Monoclinic Cd2Si2As3Br3 from first principles

The starting structure is that of Bi2Te3 (R-3m), with Bi replaced by equal parts of Cd and Si and Te replaced by equal parts of As and Br in one ordered arrangement.

We optimised the atoms and lattice with plane-wave rev-vdW-DF2 in VASP, keeping the symmetry.

Computing times, on virtual CPUs of a shared server
Method | k-points | One run
rev-vdW-DF2 (VASP) | 8×5×8 | 3 min on 4 CPUs
r2SCAN+rVV10 (VASP) | 8×5×8 | 5.4 min on 12 CPUs
One run is the wall time to compute the 10-atom cell from scratch, at fixed geometry with those k-points, plus any analysis of its bands, orbitals and charges, which differs between methods.

A machine-learned potential finds that this structure, once disturbed, distorts and gains at least 39 meV per atom. The density of states is a broadened average over interpolated bands, and can be 20% or more from the value at the Fermi level itself. The formation energy's elemental references include the Br2 molecule.

The crystal is monoclinic (Cm). Its primitive cell in extended XYZ format, in Å:
10
Lattice="0 3.7119 0 -0.8904 0 6.5446 9.8447 -1.856 -0.1098" pbc="T T T"
Si 1.444 1.856 1.091
Si 1.005 0 4.769
As -0.739 0 6.48
As 2.301 1.856 5.858
As 0.017 1.856 3.151
Br 2.984 0 2.38
Br 6.284 0 0.68
Br 5.901 1.856 3.872
Cd 7.958 1.856 1.974
Cd 7.326 0 5.301

Property | rev-vdW-DF2
Formation energy (eV/atom) | −0.305
Volume per atom (Å³) | 23.88
Density of states at E_F (states/eV per atom) | 0.17

It has no band gap in rev-vdW-DF2.